Relaxed structures: Cd3Hg3SSe5

In Cd3Hg3SSe5, one Se atom in 15 (site 3 of 5) was replaced by Br or Te. All runs used one cell of 36 atoms, in which the atoms and the lattice relaxed.

Br substituting for Se (site 3 of 5) in Cd3Hg3SSe5 (P3m1), 1 in 15, relaxed in r2SCAN (VASP):
{"group": "P31m", "cell": {"a": 7.543, "c": 21.327}, "sites": [["Br", "1a", 0, 0, 0.3798], ["Cd", "1a", 0, 0, 0.5182], ["Cd", "1a", 0, 0, 0.8298], ["Cd", "2b", "1/3", "2/3", 0.5106], ["Cd", "2b", "1/3", "2/3", 0.8302], ["Cd", "3c", 0, 0.3633, 0.3325], ["Hg", "1a", 0, 0, 0.1654], ["Hg", "2b", "1/3", "2/3", 0.1648], ["Hg", "3c", 0, 0.333, 0.9967], ["Hg", "3c", 0, 0.334, 0.6639], ["S", "3c", 0, 0.3331, 0.5393], ["Se", "1a", 0, 0, 0.0408], ["Se", "1a", 0, 0, 0.7035], ["Se", "2b", "1/3", "2/3", 0.0402], ["Se", "2b", "1/3", "2/3", 0.3834], ["Se", "2b", "1/3", "2/3", 0.7039], ["Se", "3c", 0, 0.3331, 0.8702], ["Se", "3c", 0, 0.3332, 0.211]]}

Br substituting for Se (site 3 of 5) in Cd3Hg3SSe5 (P3m1), 1 in 15, relaxed in PBEsol (VASP):
{"group": "P31m", "cell": {"a": 7.482, "c": 21.144}, "sites": [["Br", "1a", 0, 0, 0.6205], ["Cd", "1a", 0, 0, 0.1701], ["Cd", "1a", 0, 0, 0.4823], ["Cd", "2b", "1/3", "2/3", 0.17], ["Cd", "2b", "1/3", "2/3", 0.4893], ["Cd", "3c", 0, 0.3615, 0.6673], ["Hg", "1a", 0, 0, 0.8343], ["Hg", "2b", "1/3", "2/3", 0.8348], ["Hg", "3c", 0, 0.3331, 0.0032], ["Hg", "3c", 0, 0.3337, 0.3366], ["S", "3c", 0, 0.3331, 0.4606], ["Se", "1a", 0, 0, 0.2963], ["Se", "1a", 0, 0, 0.9592], ["Se", "2b", "1/3", "2/3", 0.2961], ["Se", "2b", "1/3", "2/3", 0.6166], ["Se", "2b", "1/3", "2/3", 0.9597], ["Se", "3c", 0, 0.3332, 0.7894], ["Se", "3c", 0, 0.3332, 0.1294]]}

Te substituting for Se (site 3 of 5) in Cd3Hg3SSe5 (P3m1), 1 in 15, relaxed in r2SCAN (VASP):
{"group": "P31m", "cell": {"a": 7.527, "c": 21.304}, "sites": [["Cd", "1a", 0, 0, 0.1714], ["Cd", "1a", 0, 0, 0.4892], ["Cd", "2b", "1/3", "2/3", 0.168], ["Cd", "2b", "1/3", "2/3", 0.493], ["Cd", "3c", 0, 0.6491, 0.6653], ["Hg", "1a", 0, 0, 0.8246], ["Hg", "2b", "1/3", "2/3", 0.8376], ["Hg", "3c", 0, 0.6637, 0.3379], ["Hg", "3c", 0, 0.6748, 0.0024], ["S", "3c", 0, 0.6644, 0.459], ["Se", "1a", 0, 0, 0.2964], ["Se", "1a", 0, 0, 0.9541], ["Se", "2b", "1/3", "2/3", 0.2936], ["Se", "2b", "1/3", "2/3", 0.6191], ["Se", "2b", "1/3", "2/3", 0.9621], ["Se", "3c", 0, 0.66, 0.7905], ["Se", "3c", 0, 0.6687, 0.1285], ["Te", "1a", 0, 0, 0.6217]]}

Te substituting for Se (site 3 of 5) in Cd3Hg3SSe5 (P3m1), 1 in 15, relaxed in PBEsol (VASP):
{"group": "P31m", "cell": {"a": 7.466, "c": 21.15}, "sites": [["Cd", "1a", 0, 0, 0.5107], ["Cd", "1a", 0, 0, 0.8288], ["Cd", "2b", "1/3", "2/3", 0.5071], ["Cd", "2b", "1/3", "2/3", 0.8313], ["Cd", "3c", 0, 0.3505, 0.3347], ["Hg", "1a", 0, 0, 0.1729], ["Hg", "2b", "1/3", "2/3", 0.1636], ["Hg", "3c", 0, 0.3276, 0.9975], ["Hg", "3c", 0, 0.3357, 0.662], ["S", "3c", 0, 0.3354, 0.541], ["Se", "1a", 0, 0, 0.0449], ["Se", "1a", 0, 0, 0.7039], ["Se", "2b", "1/3", "2/3", 0.0388], ["Se", "2b", "1/3", "2/3", 0.381], ["Se", "2b", "1/3", "2/3", 0.7061], ["Se", "3c", 0, 0.3318, 0.8717], ["Se", "3c", 0, 0.3387, 0.2096], ["Te", "1a", 0, 0, 0.3784]]}
